Relaxed structures: Ga5Al3Sb8

One point defect at a time was put into Ga5Al3Sb8: Al-on-Ga antisite (site 1 of 4); Al-on-Sb antisite (next to 2 Al and 2 Ga). The perfect cell has 32 atoms. Its lattice was held, and the atoms relaxed.

A neutral Al-on-Ga antisite (site 1 of 4) in Ga5Al3Sb8 (Cmm2), 32-atom cell, relaxed in r2SCAN:
32
Lattice="0 -8.6975 0 -8.6977 0 0 4.3489 4.3487 -12.3005" pbc="T T T"
Al -4.349 -4.349 -12.291
Ga 0 -4.349 -12.284
Ga -4.349 0 -12.288
Ga 0 0 -12.289
Sb -2.166 -4.349 -10.753
Sb 2.166 -4.349 -10.753
Sb -2.176 0 -10.76
Sb 2.176 0 -10.76
Ga -2.171 -2.172 -9.229
Ga 2.171 -2.172 -9.229
Ga -2.171 2.172 -9.229
Ga 2.171 2.172 -9.229
Sb -4.349 -2.179 -7.703
Sb 0 -2.165 -7.695
Sb -4.349 2.179 -7.703
Sb 0 2.165 -7.695
Ga -4.349 -4.349 -6.172
Al 0 -4.349 -6.159
Al -4.349 0 -6.159
Ga 0 0 -6.159
Sb -6.512 -4.349 -4.624
Sb -2.186 -4.349 -4.624
Sb -6.53 0 -4.617
Sb -2.168 0 -4.617
Al -6.521 -6.519 -3.072
Al -2.177 -6.519 -3.072
Al -6.521 -2.178 -3.072
Al -2.177 -2.178 -3.072
Sb -4.349 -6.526 -1.521
Sb 0 -6.513 -1.529
Sb -4.349 -2.172 -1.521
Sb 0 -2.184 -1.529

A neutral Al-on-Ga antisite (site 1 of 4) in Ga5Al3Sb8 (Cmm2), 32-atom cell, relaxed in PBEsol:
32
Lattice="0 -8.6683 0 -8.6685 0 0 4.3342 4.3341 -12.2538" pbc="T T T"
Al -4.334 -4.334 -12.245
Ga 0 -4.334 -12.236
Ga -4.334 0 -12.238
Ga 0 0 -12.241
Sb -2.157 -4.334 -10.711
Sb 2.157 -4.334 -10.711
Sb -2.168 0 -10.719
Sb 2.168 0 -10.719
Ga -2.163 -2.165 -9.194
Ga 2.163 -2.165 -9.194
Ga -2.163 2.165 -9.194
Ga 2.163 2.165 -9.194
Sb -4.334 -2.172 -7.676
Sb 0 -2.157 -7.667
Sb -4.334 2.172 -7.676
Sb 0 2.157 -7.667
Ga -4.334 -4.334 -6.153
Al 0 -4.334 -6.135
Al -4.334 0 -6.135
Ga 0 0 -6.138
Sb -6.486 -4.334 -4.609
Sb -2.182 -4.334 -4.609
Sb -6.51 0 -4.6
Sb -2.158 0 -4.6
Al -6.498 -6.497 -3.06
Al -2.17 -6.497 -3.06
Al -6.498 -2.171 -3.06
Al -2.17 -2.171 -3.06
Sb -4.334 -6.505 -1.512
Sb 0 -6.488 -1.522
Sb -4.334 -2.164 -1.512
Sb 0 -2.18 -1.522

A neutral Al-on-Sb antisite (next to 2 Al and 2 Ga) in Ga5Al3Sb8 (Cmm2), 32-atom cell, relaxed in r2SCAN:
32
Lattice="0 -8.6975 0 -8.6977 0 0 4.3489 4.3487 -12.3005" pbc="T T T"
Ga -4.349 -4.351 -12.282
Ga -4.349 0 -12.281
Sb -2.158 -4.359 -10.774
Sb 2.158 -4.359 -10.774
Sb -2.161 0.008 -10.775
Sb 2.161 0.008 -10.775
Ga -2.189 -2.175 -9.252
Ga 2.189 -2.175 -9.252
Ga -2.183 2.173 -9.22
Ga 2.183 2.173 -9.22
Sb -4.349 -2.179 -7.701
Sb 0 -2.171 -7.737
Sb -4.349 2.181 -7.675
Sb 0 2.165 -7.7
Al 0 -4.336 -6.172
Ga 0 -0.018 -6.178
Ga -4.349 -4.337 -6.149
Al -4.349 -0.009 -6.14
Sb -6.525 -4.348 -4.61
Sb -2.173 -4.348 -4.61
Sb -6.543 0.004 -4.608
Sb -2.155 0.004 -4.608
Al -6.515 -2.172 -3.055
Al -2.183 -2.172 -3.055
Al -6.468 -6.521 -3.05
Al -2.229 -6.521 -3.05
Al -4.349 -6.527 -1.506
Sb 0 -6.522 -1.512
Sb -4.349 -2.17 -1.491
Sb 0 -2.178 -1.518
Ga -4.349 -8.598 -0.037
Ga -4.349 -4.447 -0.042

A neutral Al-on-Sb antisite (next to 2 Al and 2 Ga) in Ga5Al3Sb8 (Cmm2), 32-atom cell, relaxed in PBEsol:
32
Lattice="0 -8.6683 0 -8.6685 0 0 4.3342 4.3341 -12.2538" pbc="T T T"
Ga -4.334 -4.336 -12.237
Ga -4.334 -0.002 -12.235
Sb -2.149 -4.346 -10.736
Sb 2.149 -4.346 -10.736
Sb -2.152 0.01 -10.736
Sb 2.152 0.01 -10.736
Ga -2.184 -2.168 -9.221
Ga 2.184 -2.168 -9.221
Ga -2.178 2.166 -9.184
Ga 2.178 2.166 -9.184
Sb -4.334 -2.172 -7.673
Sb 0 -2.163 -7.715
Sb 0 2.156 -7.673
Sb -4.334 2.174 -7.643
Ga 0 -0.021 -6.158
Ga -4.334 -4.321 -6.124
Al 0 -4.32 -6.15
Al -4.334 -0.01 -6.112
Sb -6.503 -4.334 -4.592
Sb -2.166 -4.334 -4.592
Sb -6.526 0.006 -4.589
Sb -2.143 0.006 -4.589
Al -6.442 -6.498 -3.032
Al -2.227 -6.498 -3.032
Al -6.491 -2.165 -3.042
Al -2.178 -2.165 -3.042
Al -4.334 -6.506 -1.499
Sb 0 -6.5 -1.509
Sb -4.334 -2.162 -1.477
Sb 0 -2.172 -1.511
Ga -4.334 -8.566 -0.039
Ga -4.334 -4.435 -0.045
